Relaxed structures: Ba4BiTeO

One point defect at a time was put into Ba4BiTeO: Te vacancy; Ba vacancy (13-fold site). The perfect cell has 28 atoms. Its lattice was held, and the atoms relaxed.

Ba4BiTeO (Cmcm), relaxed in r2SCAN:
{"group": "Cmcm", "cell": {"a": 7.382, "b": 19.202, "c": 7.316}, "sites": [["Ba", "4c", 0, 0.0672, 0.25], ["Ba", "4c", 0, 0.4142, 0.25], ["Ba", "8d", 0.25, 0.25, 0], ["Bi", "4c", 0, 0.1129, 0.75], ["O", "4c", 0, 0.2796, 0.25], ["Te", "4c", 0, 0.3869, 0.75]]}

Ba4BiTeO (started in Cmcm), relaxed in PBEsol (doubtful: it relaxed to a cell whose proportions differ from the given one's by over 8%):
{"group": "P2_1/m", "cell": {"a": 7.275, "b": 7.209, "c": 10.118, "beta": 111.07}, "sites": [["Ba", "2c", 0, 0, 0.5], ["Ba", "2d", 0.5, 0, 0.5], ["Ba", "2e", 0.0678, 0.25, 0.1355], ["Ba", "2e", 0.4154, 0.25, 0.8308], ["Bi", "2e", 0.1132, 0.75, 0.2263], ["O", "2e", 0.281, 0.25, 0.562], ["Te", "2e", 0.3863, 0.75, 0.7725]]}

A neutral Te vacancy in Ba4BiTeO (Cmcm), 28-atom cell, relaxed in r2SCAN:
27
Lattice="3.6909 -9.6009 0 7.3818 0 7.316 -7.3818 0 7.316" pbc="T T T"
Ba 3.554 -8.364 1.829
Bi -0.003 -2.197 1.829
Ba 5.518 -4.814 3.641
Ba -1.848 -4.791 3.67
Ba 1.861 -4.777 3.655
Ba -0.002 -7.941 5.484
Ba 7.38 -7.941 5.49
Bi 3.689 -7.449 5.48
O -0.001 -5.348 5.498
O 7.381 -5.348 5.476
Te -3.691 -2.164 5.479
Te 3.691 -2.164 5.495
Ba -0.001 -1.305 5.506
Ba -5.521 -4.777 7.319
Ba -1.864 -4.814 7.333
Ba 1.856 -4.829 7.317
Ba 5.534 -4.791 7.304
Ba 3.821 -8.34 9.145
Te 7.383 -7.426 9.145
O 3.704 -4.237 9.145
O -3.701 -4.134 9.145
Bi 0.005 -2.187 9.145
Ba 3.685 -1.667 9.145
Ba -3.683 -1.604 9.145
Ba 1.856 -4.829 10.973
Bi 3.689 -7.449 12.81
Ba -0.001 -1.305 12.784

A neutral Te vacancy in Ba4BiTeO (Cmcm), 28-atom cell, relaxed in PBEsol (doubtful: it relaxed to a cell whose proportions differ from the given one's by over 8%):
27
Lattice="3.6377 -9.4419 0 7.2753 0 7.2086 -7.2753 0 7.2086" pbc="T T T"
Ba 3.496 -8.218 1.802
Bi 0.002 -2.161 1.802
Ba -1.821 -4.709 3.612
Ba 1.833 -4.699 3.599
Ba 5.427 -4.731 3.597
Ba -0.001 -7.836 5.38
Ba 7.274 -7.836 5.432
Bi 3.636 -7.327 5.404
O -0.001 -5.292 5.424
O 7.274 -5.292 5.389
Te -3.637 -2.14 5.402
Te 3.638 -2.141 5.411
Ba 0 -1.306 5.421
Ba -5.442 -4.699 7.214
Ba -1.848 -4.731 7.216
Ba 1.839 -4.74 7.202
Ba 5.454 -4.709 7.201
Ba 3.779 -8.206 9.011
Te 7.276 -7.286 9.011
O 3.645 -4.122 9.011
O -3.644 -4.021 9.011
Bi -0.001 -2.168 9.011
Ba 3.633 -1.603 9.011
Ba -3.632 -1.549 9.011
Ba 1.839 -4.74 10.82
Bi 3.636 -7.327 12.617
Ba 0 -1.306 12.6

A neutral Ba vacancy (13-fold site) in Ba4BiTeO (Cmcm), 28-atom cell, relaxed in r2SCAN:
27
Lattice="3.6909 -9.6009 0 7.3818 0 7.316 -7.3818 0 7.316" pbc="T T T"
Bi 0.048 -2.269 1.829
Ba 1.859 -4.989 3.622
Ba 5.524 -4.929 3.629
Ba -1.858 -4.759 3.654
Ba 0.007 -1.201 5.306
Ba -0.005 -7.921 5.519
Ba 7.376 -7.921 5.455
O 0.002 -5.381 5.489
O 7.384 -5.381 5.485
Te -3.681 -2.156 5.515
Te 3.701 -2.156 5.459
Bi 3.685 -7.393 5.654
Ba -1.857 -4.929 7.345
Ba 5.523 -4.759 7.32
Ba 1.851 -4.706 7.317
Ba 9.241 -4.989 7.353
Ba 3.669 -8.35 9.145
Te 0.198 -7.368 9.145
Te 7.172 -7.409 9.145
O -3.687 -4.278 9.145
O 3.688 -4.094 9.145
Bi -0.049 -2.193 9.145
Ba -3.751 -1.712 9.145
Ba 3.779 -1.571 9.145
Ba 1.851 -4.706 10.973
Bi 3.685 -7.393 12.636
Ba 0.007 -1.201 12.984

A neutral Ba vacancy (13-fold site) in Ba4BiTeO (Cmcm), 28-atom cell, relaxed in PBEsol (doubtful: it relaxed to a cell whose proportions differ from the given one's by over 8%):
27
Lattice="3.6377 -9.4419 0 7.2753 0 7.2086 -7.2753 0 7.2086" pbc="T T T"
Bi 0.049 -2.215 1.802
Ba 1.829 -4.902 3.567
Ba 5.444 -4.852 3.575
Ba -1.833 -4.672 3.602
Ba 0.006 -1.206 5.251
Ba -0.005 -7.81 5.436
Ba 7.27 -7.81 5.377
O 0.002 -5.302 5.41
O 7.277 -5.302 5.403
Te -3.627 -2.135 5.44
Te 3.648 -2.135 5.373
Bi 3.632 -7.275 5.563
Ba -1.831 -4.852 7.238
Ba 9.105 -4.902 7.246
Ba 5.443 -4.672 7.211
Ba 1.827 -4.626 7.208
Ba 3.619 -8.205 9.011
Te 7.061 -7.27 9.011
Te 0.205 -7.237 9.011
O -3.636 -4.189 9.011
O 3.636 -4.006 9.011
Bi -0.052 -2.16 9.011
Ba -3.697 -1.662 9.011
Ba 3.727 -1.519 9.011
Ba 1.827 -4.626 10.814
Bi 3.632 -7.275 12.459
Ba 0.006 -1.206 12.771
